Relaxed structures: CuRhO2

In CuRhO2, one Rh atom in 7 was replaced by Mn, Pd or Pb. All runs used one cell of 28 atoms, in which the atoms and the lattice relaxed.

Mn substituting for Rh in CuRhO2 (R-3m), 1 in 7, spin-polarized, relaxed in PBEsol (VASP):
{"group": "R-3", "cell": {"a": 8.07, "c": 17.039}, "sites": [["Cu", "3a", 0, 0, 0], ["Cu", "18f", 0.0517, 0.2465, 0.6668], ["Mn", "3b", 0, 0, 0.5], ["O", "6c", 0, 0, 0.108], ["O", "18f", 0.0475, 0.235, 0.5598], ["O", "18f", 0.0481, 0.239, 0.7742], ["Rh", "18f", 0.0485, 0.2394, 0.167]]}

Pd substituting for Rh in CuRhO2 (R-3m), 1 in 7, spin-polarized, relaxed in PBEsol (VASP):
{"group": "R-3", "cell": {"a": 8.153, "c": 16.978}, "sites": [["Cu", "3b", 0, 0, 0.5], ["Cu", "18f", 0.054, 0.8014, 0.1668], ["O", "6c", 0, 0, 0.3917], ["O", "18f", 0.0485, 0.8083, 0.2744], ["O", "18f", 0.0498, 0.8042, 0.0597], ["Pd", "3a", 0, 0, 0], ["Rh", "18f", 0.047, 0.8102, 0.6672]]}

Pb substituting for Rh in CuRhO2 (R-3m), 1 in 7, spin-polarized, relaxed in PBEsol (VASP):
{"group": "R-3", "cell": {"a": 8.299, "c": 17.089}, "sites": [["Cu", "3a", 0, 0, 0], ["Cu", "18f", 0.0486, 0.4482, 0.3358], ["O", "6c", 0, 0, 0.1093], ["O", "18f", 0.0507, 0.2448, 0.7749], ["O", "18f", 0.0568, 0.2759, 0.563], ["Pb", "3b", 0, 0, 0.5], ["Rh", "18f", 0.044, 0.2318, 0.1679]]}
